Relaxed structures from a DFT study of interstitial Si in Ga2O3 (R-3c)

They can include metastable forms and reference structures, such as a clean host or a free molecule. Learned potentials proposed many of the starting structures, and made any amorphous part.

A periodic cell (Ga32O48Si, charge +2), relaxed in r2SCAN:
81
Lattice="-4.9855 -8.6352 0 -9.971 0 0 -4.9855 -2.8784 -8.9624" pbc="T T T"
Ga -7.478 -4.32 -8.797
Ga -14.998 -8.657 -8.655
Ga -9.935 -8.662 -8.654
Ga -12.46 -4.275 -8.653
O -13.974 -10.061 -7.893
O -11.747 -8.646 -7.911
O -14.08 -7.092 -7.911
O -9.23 -7.072 -7.891
O -11.561 -5.848 -7.907
O -14.186 -4.459 -7.892
O -8.974 -10.077 -7.844
O -16.702 -8.778 -7.844
O -6.519 -5.713 -7.813
O -9.159 -4.451 -7.808
O -6.751 -2.787 -7.815
O -11.716 -2.734 -7.842
Ga -7.493 -7.238 -7.07
Ga -4.943 -2.875 -7.071
Ga -10 -2.847 -7.068
Ga -12.463 -7.199 -6.774
Ga -12.487 -10.011 -6.468
Ga -14.886 -5.772 -6.466
Ga -10.017 -5.811 -6.464
Ga -17.45 -10.077 -6.408
Ga -7.481 -4.32 -5.835
O -5.575 -4.155 -5.752
O -8.288 -6.054 -5.746
O -8.575 -2.752 -5.747
O -15.735 -10.182 -5.6
O -10.759 -10.196 -5.638
O -13.225 -8.502 -5.56
O -8.245 -8.54 -5.602
O -15.91 -7.175 -5.638
O -10.955 -7.208 -5.558
O -13.209 -5.89 -5.559
O -10.723 -4.225 -5.635
O -13.413 -2.874 -5.599
Ga -9.973 -8.66 -4.769
Ga -14.974 -8.623 -4.77
Ga -12.445 -4.311 -4.767
Ga -7.497 -7.222 -4.243
Ga -9.984 -2.851 -4.242
Ga -4.956 -2.882 -4.245
Ga -12.462 -7.197 -4.053
Si -7.477 -4.318 -3.637
O -6.492 -8.621 -3.382
O -9.212 -7.302 -3.36
O -4.028 -4.33 -3.361
O -11.697 -3.021 -3.38
O -9.196 -1.323 -3.359
O -4.246 -1.312 -3.382
O -11.484 -8.664 -3.331
O -14.222 -7.312 -3.331
O -11.684 -5.615 -3.33
O -6.765 -5.739 -3.197
O -9.064 -4.226 -3.197
O -6.604 -2.989 -3.197
Ga -2.494 -1.441 -2.627
Ga -9.955 -5.759 -2.474
Ga -4.993 -5.747 -2.474
Ga -7.488 -1.452 -2.473
Ga -14.953 -8.62 -1.959
Ga -9.988 -8.641 -1.959
Ga -12.452 -4.334 -1.958
O -8.245 -8.793 -1.162
O -3.225 -2.751 -1.16
O -10.967 -1.421 -1.16
O -13.218 -8.766 -1.123
O -10.732 -7.07 -1.123
O -5.745 -7.096 -1.052
O -13.444 -5.763 -1.123
O -8.474 -5.781 -1.065
O -5.718 -4.455 -1.065
O -10.746 -4.435 -1.054
O -8.244 -2.731 -1.064
O -5.943 -1.429 -1.049
Ga -7.48 -4.323 -0.496
Ga -7.506 -7.269 -0.327
Ga -12.464 -7.199 -0.309
Ga -4.914 -2.871 -0.326
Ga -10.016 -2.823 -0.327

A periodic cell (Ga32O48Si, charge +4), relaxed in r2SCAN:
81
Lattice="-4.9855 -8.6352 0 -9.971 0 0 -4.9855 -2.8784 -8.9624" pbc="T T T"
Ga -9.963 -8.661 -8.691
Ga -12.489 -4.311 -8.69
Ga -7.459 -4.3 -8.692
Ga -14.957 -8.638 -8.428
O -9.134 -7.076 -7.964
O -11.531 -5.822 -7.965
O -9.245 -4.375 -7.963
O -13.924 -10.055 -7.789
O -8.975 -10.073 -7.84
O -16.699 -8.821 -7.788
O -11.655 -8.725 -7.78
O -14.245 -7.035 -7.789
O -6.555 -5.733 -7.781
O -14.204 -4.461 -7.841
O -11.699 -2.812 -7.778
O -6.731 -2.737 -7.84
Ga -12.513 -7.191 -7.051
Ga -7.458 -7.242 -7.048
Ga -4.984 -2.879 -7.044
Ga -9.94 -2.842 -7.047
Ga -9.971 -5.759 -6.907
Ga -17.459 -10.088 -6.405
Ga -12.447 -10.079 -6.406
Ga -14.96 -5.743 -6.407
O -15.705 -10.256 -5.595
O -10.731 -10.23 -5.594
O -13.18 -8.479 -5.597
O -8.228 -8.462 -5.579
O -15.981 -7.177 -5.595
O -13.182 -5.916 -5.582
O -5.717 -4.184 -5.594
O -13.462 -2.864 -5.592
O -8.499 -2.897 -5.579
O -10.707 -7.03 -5.512
O -8.498 -5.762 -5.512
O -10.701 -4.484 -5.513
Ga -9.961 -8.709 -4.803
Ga -14.955 -8.636 -4.782
Ga -12.53 -4.293 -4.803
Ga -7.418 -4.273 -4.803
Si -9.969 -5.757 -4.481
Ga -12.52 -7.242 -4.16
Ga -7.408 -7.224 -4.158
Ga -4.985 -2.879 -4.18
Ga -9.979 -2.806 -4.157
O -6.478 -8.652 -3.368
O -11.44 -8.618 -3.382
O -14.222 -7.331 -3.368
O -9.237 -7.029 -3.45
O -11.441 -5.753 -3.449
O -6.758 -5.599 -3.38
O -9.23 -4.485 -3.449
O -3.958 -4.339 -3.367
O -11.712 -3.053 -3.382
O -6.759 -3.036 -3.365
O -9.208 -1.285 -3.367
O -4.234 -1.259 -3.365
Ga -4.98 -5.773 -2.555
Ga -7.492 -1.437 -2.555
Ga -2.48 -1.428 -2.556
Ga -9.973 -5.761 -2.055
Ga -10 -8.679 -1.911
Ga -14.955 -8.636 -1.917
Ga -12.483 -4.274 -1.913
Ga -7.43 -4.326 -1.913
O -8.241 -8.705 -1.181
O -13.386 -5.783 -1.181
O -5.697 -4.483 -1.173
O -8.287 -2.792 -1.183
O -3.242 -2.696 -1.174
O -6.017 -1.464 -1.171
O -13.209 -8.779 -1.121
O -5.737 -7.056 -1.121
O -10.965 -1.443 -1.121
O -10.696 -7.144 -0.997
O -8.412 -5.696 -0.997
O -10.807 -4.441 -0.998
Ga -4.984 -2.881 -0.534
Ga -12.482 -7.216 -0.269
Ga -7.452 -7.205 -0.27
Ga -9.978 -2.856 -0.271

A periodic cell (Ga32O48Si), relaxed in r2SCAN:
81
Lattice="-4.9855 -8.6352 0 -9.971 0 0 -4.9855 -2.8784 -8.9624" pbc="T T T"
Ga -7.48 -4.319 -8.744
Ga -9.949 -8.653 -8.623
Ga -14.98 -8.648 -8.624
Ga -12.462 -4.291 -8.624
O -14.169 -7.062 -7.85
O -11.496 -5.789 -7.851
O -13.998 -10.075 -7.842
O -8.967 -10.075 -7.843
O -16.702 -8.784 -7.843
O -11.725 -8.74 -7.848
O -9.206 -7.086 -7.841
O -6.511 -5.729 -7.835
O -9.182 -4.452 -7.833
O -14.188 -4.428 -7.841
O -6.743 -2.775 -7.833
O -11.721 -2.729 -7.843
Ga -7.478 -7.227 -7.062
Ga -9.998 -2.868 -7.062
Ga -4.964 -2.864 -7.063
Ga -12.465 -7.2 -6.942
Ga -17.45 -10.077 -6.412
Ga -12.471 -10.021 -6.445
Ga -14.901 -5.78 -6.446
Ga -10.019 -5.793 -6.445
O -10.717 -10.174 -5.669
O -15.913 -7.219 -5.666
O -8.274 -6.027 -5.738
O -10.763 -4.199 -5.669
O -5.601 -4.155 -5.74
O -8.56 -2.78 -5.738
O -15.737 -10.187 -5.592
O -13.224 -8.494 -5.584
O -8.24 -8.54 -5.591
O -10.965 -7.209 -5.584
O -13.202 -5.897 -5.585
O -13.414 -2.869 -5.59
Ga -7.476 -4.321 -5.534
Ga -14.957 -8.633 -4.766
Ga -9.976 -8.639 -4.765
Ga -12.46 -4.323 -4.765
Ga -7.479 -7.244 -4.244
Ga -10.012 -2.857 -4.245
Ga -4.946 -2.857 -4.245
Ga -12.465 -7.197 -4.144
O -6.485 -8.655 -3.374
O -9.203 -7.307 -3.36
O -9.25 -4.325 -3.367
Si -7.48 -4.319 -3.361
O -4.03 -4.319 -3.361
O -11.729 -3.011 -3.372
O -6.595 -2.781 -3.365
O -9.205 -1.331 -3.36
O -4.22 -1.29 -3.373
O -11.471 -8.618 -3.348
O -14.191 -7.345 -3.348
O -6.599 -5.857 -3.349
O -11.731 -5.626 -3.346
Ga -2.492 -1.44 -2.579
Ga -10.01 -5.784 -2.474
Ga -4.944 -5.78 -2.474
Ga -7.479 -1.393 -2.474
Ga -14.962 -8.636 -1.956
Ga -9.969 -8.645 -1.955
Ga -12.459 -4.316 -1.955
Ga -7.478 -4.316 -1.191
O -8.235 -8.784 -1.137
O -13.224 -8.735 -1.131
O -10.751 -7.091 -1.13
O -5.733 -7.104 -1.052
O -13.413 -5.77 -1.13
O -10.756 -4.44 -1.056
O -3.237 -2.747 -1.138
O -10.965 -1.432 -1.136
O -5.942 -1.419 -1.052
O -8.554 -5.862 -0.983
O -5.603 -4.486 -0.983
O -8.276 -2.611 -0.984
Ga -7.484 -7.256 -0.272
Ga -12.463 -7.198 -0.312
Ga -4.933 -2.859 -0.271
Ga -10.018 -2.844 -0.271

A periodic cell (Ga32O48Si, charge +1, atomic moments summing to 0.8 μB), relaxed in r2SCAN:
81
Lattice="-4.9855 -8.6352 0 -9.971 0 0 -4.9855 -2.8784 -8.9624" pbc="T T T"
Ga -12.497 -4.315 -8.691
Ga -14.952 -8.64 -8.585
Ga -9.998 -8.63 -8.645
Ga -7.502 -4.32 -8.63
O -13.985 -10.088 -7.869
O -16.698 -8.781 -7.861
O -11.745 -8.787 -7.881
O -14.227 -7.052 -7.856
O -11.552 -5.772 -7.854
O -14.213 -4.455 -7.87
O -6.728 -2.758 -7.853
O -11.743 -2.744 -7.868
O -9.014 -10.078 -7.845
O -9.252 -7.04 -7.786
O -6.534 -5.765 -7.795
O -9.259 -4.454 -7.822
Ga -9.995 -2.863 -7.051
Ga -12.517 -7.244 -7.034
Ga -7.501 -7.231 -7.032
Ga -4.982 -2.884 -7.032
Ga -12.452 -10.079 -6.479
Ga -10.194 -5.731 -6.474
Ga -17.437 -10.098 -6.436
Ga -14.948 -5.769 -6.443
O -8.185 -8.513 -5.673
O -11.064 -7.364 -5.664
O -10.878 -4.031 -5.657
O -8.449 -2.853 -5.666
O -15.698 -10.177 -5.631
O -10.725 -10.226 -5.617
O -13.231 -8.547 -5.629
O -15.855 -7.253 -5.629
O -13.225 -5.898 -5.619
O -5.642 -4.176 -5.63
O -13.449 -2.849 -5.581
O -7.991 -5.819 -5.412
Ga -9.919 -8.677 -4.856
Ga -14.883 -8.69 -4.78
Ga -7.293 -4.108 -4.818
Ga -12.537 -4.319 -4.735
Si -9.345 -5.794 -4.282
Ga -10.008 -2.833 -4.257
Ga -12.487 -7.237 -4.216
Ga -7.146 -7.241 -4.184
Ga -4.931 -2.808 -4.179
O -8.941 -7.33 -3.587
O -8.819 -4.263 -3.574
O -6.416 -8.724 -3.351
O -14.211 -7.364 -3.361
O -6.648 -2.965 -3.355
O -9.181 -1.346 -3.377
O -4.197 -1.251 -3.362
O -11.415 -8.611 -3.349
O -12.052 -5.636 -3.274
O -6.635 -5.613 -3.297
O -4.071 -4.245 -3.318
O -11.694 -3.017 -3.324
Ga -4.941 -5.774 -2.5
Ga -7.467 -1.44 -2.548
Ga -2.477 -1.443 -2.512
Ga -10.363 -5.76 -2.29
Ga -14.957 -8.654 -1.937
Ga -9.991 -8.695 -1.936
Ga -7.461 -4.365 -1.931
Ga -12.6 -4.256 -1.915
O -8.264 -2.789 -1.17
O -13.227 -8.785 -1.137
O -8.258 -8.748 -1.147
O -10.769 -7.14 -1.087
O -5.752 -7.092 -1.121
O -13.491 -5.743 -1.057
O -8.526 -5.738 -1.108
O -10.855 -4.426 -1.052
O -5.75 -4.447 -1.072
O -3.294 -2.701 -1.088
O -5.996 -1.46 -1.109
O -10.974 -1.447 -1.1
Ga -12.523 -7.215 -0.265
Ga -7.498 -7.183 -0.336
Ga -9.982 -2.869 -0.304
Ga -5.017 -2.881 -0.277

A periodic cell (Ga32O48Si, charge +3, atomic moments summing to 0.7 μB), relaxed in r2SCAN:
81
Lattice="-4.9855 -8.6352 0 -9.971 0 0 -4.9855 -2.8784 -8.9624" pbc="T T T"
Ga -7.476 -4.32 -8.9
Ga -14.996 -8.661 -8.645
Ga -9.931 -8.658 -8.645
Ga -12.464 -4.274 -8.644
O -13.956 -10.069 -7.852
O -11.748 -8.657 -7.913
O -14.09 -7.084 -7.913
O -9.231 -7.053 -7.851
O -11.551 -5.844 -7.911
O -14.204 -4.468 -7.851
O -8.976 -10.079 -7.84
O -16.703 -8.775 -7.839
O -11.712 -2.735 -7.838
O -6.582 -5.664 -7.747
O -9.083 -4.42 -7.742
O -6.762 -2.867 -7.747
Ga -7.496 -7.248 -7.031
Ga -4.934 -2.869 -7.031
Ga -10.005 -2.84 -7.029
Ga -12.465 -7.198 -6.78
Ga -17.45 -10.077 -6.415
Ga -12.487 -10.006 -6.42
Ga -14.884 -5.773 -6.422
Ga -10.022 -5.815 -6.421
Ga -7.482 -4.32 -6.245
O -8.28 -5.966 -5.653
O -5.657 -4.192 -5.655
O -8.501 -2.803 -5.65
O -15.718 -10.194 -5.601
O -10.744 -10.192 -5.647
O -8.244 -8.522 -5.602
O -15.916 -7.19 -5.646
O -10.732 -4.213 -5.646
O -13.43 -2.883 -5.6
O -13.226 -8.496 -5.546
O -10.961 -7.21 -5.544
O -13.206 -5.892 -5.546
Ga -9.977 -8.656 -4.759
Ga -14.971 -8.622 -4.76
Ga -12.444 -4.316 -4.759
Ga -7.497 -7.232 -4.23
Ga -4.947 -2.879 -4.229
Ga -9.991 -2.845 -4.227
Ga -12.463 -7.197 -4.037
Si -7.478 -4.318 -3.783
O -6.491 -8.622 -3.383
O -9.209 -7.31 -3.353
O -4.022 -4.323 -3.354
O -11.699 -3.024 -3.382
O -9.204 -1.321 -3.351
O -4.248 -1.31 -3.383
O -11.485 -8.67 -3.322
O -14.228 -7.308 -3.322
O -6.74 -5.694 -3.31
O -11.679 -5.613 -3.321
O -9.039 -4.27 -3.31
O -6.656 -2.989 -3.31
Ga -2.495 -1.442 -2.663
Ga -9.943 -5.761 -2.479
Ga -4.998 -5.735 -2.479
Ga -7.493 -1.461 -2.477
Ga -14.949 -8.614 -1.951
Ga -9.996 -8.64 -1.951
Ga -12.449 -4.341 -1.951
O -8.24 -8.777 -1.168
O -3.241 -2.755 -1.167
O -10.955 -1.434 -1.168
O -13.218 -8.775 -1.109
O -10.724 -7.066 -1.11
O -5.765 -7.094 -1.055
O -13.451 -5.759 -1.11
O -8.474 -5.779 -1.077
O -5.718 -4.455 -1.078
O -10.735 -4.421 -1.057
O -8.242 -2.732 -1.076
O -5.934 -1.448 -1.053
Ga -7.479 -4.323 -0.51
Ga -7.515 -7.254 -0.31
Ga -12.464 -7.199 -0.308
Ga -4.921 -2.886 -0.312
Ga -9.999 -2.824 -0.311

A periodic cell (Ga32O48Si, charge +3, atomic moments summing to 0.9 μB), relaxed in r2SCAN:
81
Lattice="-4.9855 -8.6352 0 -9.971 0 0 -4.9855 -2.8784 -8.9624" pbc="T T T"
Si -17.445 -10.081 -8.754
Ga -12.465 -4.331 -8.651
Ga -14.943 -8.641 -8.649
Ga -9.973 -8.635 -8.65
Ga -7.476 -4.327 -8.612
O -14.001 -10.1 -7.859
O -11.707 -8.798 -7.878
O -14.219 -7.057 -7.877
O -9.185 -7.088 -7.858
O -11.456 -5.752 -7.88
O -14.197 -4.419 -7.858
O -8.918 -10.04 -7.766
O -16.689 -8.849 -7.768
O -6.498 -5.791 -7.829
O -9.231 -4.438 -7.827
O -11.773 -2.712 -7.767
O -6.698 -2.746 -7.828
Ga -12.459 -7.202 -7.226
Ga -7.486 -7.196 -6.97
Ga -9.955 -2.882 -6.969
Ga -4.985 -2.899 -6.97
Ga -12.453 -10.101 -6.437
Ga -14.972 -5.76 -6.437
Ga -9.953 -5.751 -6.438
Ga -17.444 -10.081 -6.121
O -13.287 -8.526 -5.695
O -10.906 -7.257 -5.692
O -13.189 -5.836 -5.697
O -10.73 -10.2 -5.57
O -15.918 -7.203 -5.568
O -8.247 -5.905 -5.573
O -10.73 -4.212 -5.569
O -5.722 -4.207 -5.575
O -8.454 -2.865 -5.571
O -15.685 -10.228 -5.532
O -8.229 -8.487 -5.53
O -13.463 -2.898 -5.529
Ga -12.454 -4.321 -4.75
Ga -7.474 -4.325 -4.8
Ga -9.964 -8.652 -4.749
Ga -14.964 -8.643 -4.748
Ga -12.462 -7.208 -4.629
Ga -7.507 -7.207 -4.15
Ga -4.961 -2.91 -4.15
Ga -9.957 -2.856 -4.149
O -8.958 -4.26 -3.352
O -6.676 -3.072 -3.351
O -11.624 -8.574 -3.313
O -6.472 -8.625 -3.331
O -9.279 -7.347 -3.277
O -14.064 -7.241 -3.312
O -11.693 -5.79 -3.312
O -6.793 -5.639 -3.349
O -3.955 -4.378 -3.282
O -11.699 -3.043 -3.33
O -4.252 -1.305 -3.33
O -9.194 -1.249 -3.275
Ga -9.879 -5.672 -2.582
Ga -5.108 -5.733 -2.584
Ga -7.441 -1.569 -2.584
Ga -2.488 -1.448 -2.512
Ga -12.46 -7.201 -2.201
Ga -15.011 -8.679 -1.862
Ga -9.908 -8.676 -1.865
Ga -12.461 -4.258 -1.865
Ga -7.478 -4.325 -1.912
O -8.199 -8.777 -1.094
O -5.699 -7.044 -1.129
O -8.493 -5.787 -1.116
O -10.715 -4.508 -1.129
O -5.702 -4.478 -1.119
O -8.233 -2.713 -1.119
O -3.263 -2.733 -1.094
O -10.964 -1.473 -1.089
O -6.013 -1.426 -1.127
O -13.204 -8.488 -0.927
O -10.972 -7.207 -0.931
O -13.201 -5.913 -0.928
Ga -7.464 -7.211 -0.29
Ga -9.977 -2.894 -0.289
Ga -4.985 -2.874 -0.291

A periodic cell (Ga32O48Si, charge +2), relaxed in r2SCAN:
81
Lattice="-4.9855 -8.6352 0 -9.971 0 0 -4.9855 -2.8784 -8.9624" pbc="T T T"
Ga -14.967 -8.686 -8.694
Ga -12.427 -4.338 -8.69
Ga -7.492 -4.311 -8.692
Ga -9.968 -8.659 -8.536
O -14.158 -7.047 -7.933
O -6.48 -5.83 -7.932
O -14.247 -4.452 -7.929
O -13.977 -10.076 -7.844
O -8.986 -10.12 -7.823
O -16.68 -8.789 -7.839
O -11.724 -8.772 -7.823
O -9.189 -7.079 -7.823
O -11.478 -5.773 -7.839
O -9.189 -4.474 -7.843
O -11.718 -2.784 -7.842
O -6.724 -2.773 -7.837
Si -14.954 -5.776 -7.172
Ga -9.965 -2.902 -7.029
Ga -7.487 -7.273 -6.948
Ga -12.407 -7.204 -6.947
Ga -5.018 -2.862 -6.949
Ga -17.462 -10.119 -6.415
Ga -12.469 -10.068 -6.416
Ga -9.936 -5.787 -6.417
O -15.737 -10.286 -5.6
O -10.741 -10.165 -5.597
O -8.273 -8.579 -5.595
O -13.23 -8.504 -5.594
O -10.882 -7.234 -5.596
O -8.198 -5.911 -5.596
O -10.656 -4.213 -5.599
O -13.453 -2.926 -5.592
O -8.486 -2.846 -5.598
O -16.054 -7.433 -5.505
O -12.967 -5.911 -5.504
O -5.858 -3.997 -5.505
Ga -14.948 -5.779 -4.944
Ga -14.954 -8.763 -4.786
Ga -9.965 -8.659 -4.762
Ga -12.365 -4.292 -4.786
Ga -7.56 -4.287 -4.786
Ga -7.488 -7.292 -4.159
Ga -12.382 -7.195 -4.158
Ga -9.963 -2.9 -4.208
Ga -5.038 -2.847 -4.158
O -14.227 -7.202 -3.462
O -6.577 -5.69 -3.463
O -4.106 -4.439 -3.463
O -6.494 -8.696 -3.297
O -11.469 -8.636 -3.342
O -9.193 -7.363 -3.341
O -11.669 -5.631 -3.296
O -8.964 -4.332 -3.347
O -11.704 -3.049 -3.347
O -6.749 -3.008 -3.296
O -9.227 -1.316 -3.346
O -4.248 -1.334 -3.34
Ga -9.932 -5.806 -2.543
Ga -2.53 -1.478 -2.543
Ga -7.465 -1.418 -2.542
Ga -4.98 -5.779 -2.298
Ga -14.988 -8.636 -1.958
Ga -12.46 -4.382 -1.959
Ga -7.437 -4.318 -1.956
Ga -9.966 -8.658 -1.917
O -13.242 -8.765 -1.152
O -8.419 -5.766 -1.152
O -3.252 -2.81 -1.155
O -8.233 -8.792 -1.103
O -10.719 -7.093 -1.104
O -5.732 -7.098 -1.075
O -13.435 -5.771 -1.074
O -10.715 -4.513 -1.148
O -5.746 -4.474 -1.075
O -8.198 -2.745 -1.147
O -5.96 -1.457 -1.102
O -10.986 -1.447 -1.145
Ga -9.967 -2.902 -0.759
Ga -12.459 -7.231 -0.276
Ga -7.486 -7.213 -0.275
Ga -4.969 -2.897 -0.276

A periodic cell (Ga76O114Si, charge +2), relaxed in r2SCAN:
191
Lattice="7.4783 10.0743 4.4812 12.4638 -1.4392 -4.4812 -4.9855 11.5135 -4.4812" pbc="T T T"
O 8.228 8.517 -7.856
O 5.737 10.214 -7.852
O 8.455 11.524 -7.851
Ga 7.482 10.083 -7.031
Ga 4.976 11.505 -6.455
Ga 7.464 7.216 -6.436
Ga 9.976 11.522 -6.438
O 11.393 5.901 -5.775
O 9.237 4.448 -5.602
O 6.518 5.75 -5.621
O 4.264 7.074 -5.616
O 9.185 7.096 -5.617
O 1.711 8.731 -5.634
O 6.721 8.776 -5.612
O 11.697 8.802 -5.625
O 3.99 10.066 -5.625
O 8.985 10.092 -5.607
O 1.731 11.374 -5.616
O 6.706 11.366 -5.617
O 11.714 11.399 -5.616
O 4.234 13.065 -5.598
O 9.246 13.076 -5.561
O 11.498 14.406 -5.599
O 6.491 14.343 -5.532
O 9.263 15.72 -5.532
Ga 7.481 15.828 -4.989
Ga 7.497 4.311 -4.782
Ga 4.993 8.643 -4.79
Ga 9.968 8.649 -4.797
Ga -0.022 8.669 -4.803
Ga 2.479 12.944 -4.792
Ga 7.498 12.872 -4.795
Ga 12.481 12.948 -4.791
Ga 10.032 17.327 -4.793
Ga 12.453 1.405 -4.25
Ga 5.034 5.755 -4.218
Ga 9.947 5.785 -4.246
Ga -2.512 10.114 -4.216
Ga 2.497 10.079 -4.214
Ga 7.478 10.056 -4.197
Ga 12.465 10.066 -4.2
Ga 4.957 14.336 -4.152
Ga 10.037 14.396 -4.155
Ga 12.483 18.719 -4.198
Si 12.464 4.319 -3.624
O 3.296 5.604 -3.451
O 8.214 14.385 -3.454
O 5.86 15.919 -3.454
O 8.368 17.191 -3.451
O 8.462 0 -3.373
O 10.734 1.348 -3.38
O 8.258 3.005 -3.363
O 5.99 4.31 -3.38
O 8.245 5.628 -3.37
O 5.756 7.329 -3.377
O 10.758 7.303 -3.379
O 3.478 8.643 -3.391
O 8.471 8.636 -3.371
O 13.431 8.62 -3.361
O -1.514 8.685 -3.449
O 5.742 9.942 -3.374
O 10.727 9.944 -3.373
O 0.759 9.955 -3.385
O 3.241 11.64 -3.385
O 13.218 11.639 -3.379
O -1.74 11.667 -3.379
O 8.234 11.659 -3.369
O 0.979 12.96 -3.379
O 10.965 12.951 -3.359
O -1.743 14.284 -3.363
O 3.241 14.254 -3.359
O 13.23 14.257 -3.386
O 15.706 15.962 -3.389
O 13.45 17.275 -3.372
O 10.717 18.572 -3.368
O 0.756 7.292 -3.338
O 5.98 12.929 -3.336
O 10.744 15.985 -3.337
O 13.177 2.902 -3.18
O 10.882 4.41 -3.179
O 13.335 5.644 -3.18
Ga 5.021 2.873 -2.55
Ga 2.565 7.179 -2.616
Ga -2.513 7.263 -2.615
Ga -0.01 11.547 -2.553
Ga 14.936 11.49 -2.552
Ga 9.965 20.157 -2.551
Ga 9.964 2.874 -2.474
Ga 14.968 2.875 -2.479
Ga 7.484 7.193 -2.549
Ga 12.465 7.208 -2.474
Ga 4.965 11.496 -2.545
Ga 9.981 11.515 -2.549
Ga 2.489 15.823 -2.549
Ga 12.494 15.823 -2.548
Ga 7.479 15.831 -2.359
Ga 4.98 0.017 -1.96
Ga 2.563 4.252 -1.995
Ga 7.486 4.313 -1.959
Ga 5.011 8.641 -1.96
Ga 9.967 8.65 -1.973
Ga 14.95 8.636 -1.954
Ga 0.024 8.728 -1.992
Ga 2.481 12.94 -1.963
Ga 12.481 12.948 -1.961
Ga 17.357 12.926 -1.994
Ga 0.014 17.269 -1.973
Ga 7.451 12.905 -1.944
Ga 4.959 17.319 -1.946
Ga 10.028 17.272 -1.944
O -0.834 4.036 -1.297
Ga 0 5.755 -1.316
O 1.908 5.893 -1.295
O 4.211 12.805 -1.156
O 9.199 12.863 -1.152
O 11.734 14.515 -1.157
O 4.05 15.826 -1.152
O 6.493 20.172 -1.154
O 4.226 1.583 -1.135
O 1.502 2.896 -1.123
O 6.509 2.871 -1.134
O 4.268 4.18 -1.144
O 9.196 4.167 -1.079
O 6.741 5.884 -1.127
O 16.719 5.883 -1.135
O 4.047 7.209 -1.138
O 8.985 7.219 -1.136
O 13.969 7.226 -1.078
O 1.728 8.488 -1.119
O 6.734 8.503 -1.132
O 11.691 8.511 -1.116
O 16.684 8.493 -1.126
O 4.215 10.192 -1.139
O 9.215 10.222 -1.143
O 14.189 10.202 -1.133
O 1.505 11.504 -1.136
O 6.489 11.481 -1.135
O 11.478 11.523 -1.134
O 16.444 11.485 -1.145
O 14.215 12.822 -1.137
O 1.75 14.523 -1.135
O 6.731 14.502 -1.116
O 9.006 15.848 -1.116
O 1.754 17.135 -1.142
O 6.701 17.144 -1.115
O 4.207 18.864 -1.133
O 11.674 5.916 -1.049
Ga 2.49 1.459 -0.301
Ga 5 5.754 -0.318
Ga 9.897 5.782 -0.314
Ga 2.478 10.064 -0.299
Ga 7.481 10.065 -0.306
Ga 12.465 10.091 -0.309
Ga 17.441 10.064 -0.316
Ga 4.967 14.352 -0.324
Ga 10.016 14.394 -0.323
Ga 2.485 18.716 -0.305
Ga 2.529 7.205 0.236
Ga 4.978 2.885 0.282
Ga 7.464 7.205 0.283
Ga 12.432 7.248 0.329
Ga 4.96 11.472 0.264
Ga 9.975 11.508 0.268
Ga 14.967 11.518 0.281
Ga 2.49 15.836 0.266
Ga 7.48 15.833 0.266
O 5.7 13.053 1.029
O 5.741 4.45 1.108
O 3.439 5.744 1.101
O 8.475 5.75 1.112
O 5.738 7.057 1.11
O 10.702 7.067 1.145
O 3.245 8.758 1.113
O 8.231 8.766 1.108
O 13.217 8.777 1.122
O 5.964 10.062 1.106
O 10.953 10.083 1.098
O 3.232 11.37 1.103
O 8.241 11.377 1.09
O 13.228 11.384 1.103
O 10.736 13.077 1.095
O 3.466 14.39 1.094
O 8.432 14.412 1.142
O 5.775 15.716 1.145
Ga 4.981 8.634 1.931
Ga 9.964 8.661 1.938
Ga 7.431 12.9 1.861
Ga 7.473 10.053 2.523
O 6.492 8.629 3.349
O 9.213 9.964 3.343
O 6.713 11.602 3.344
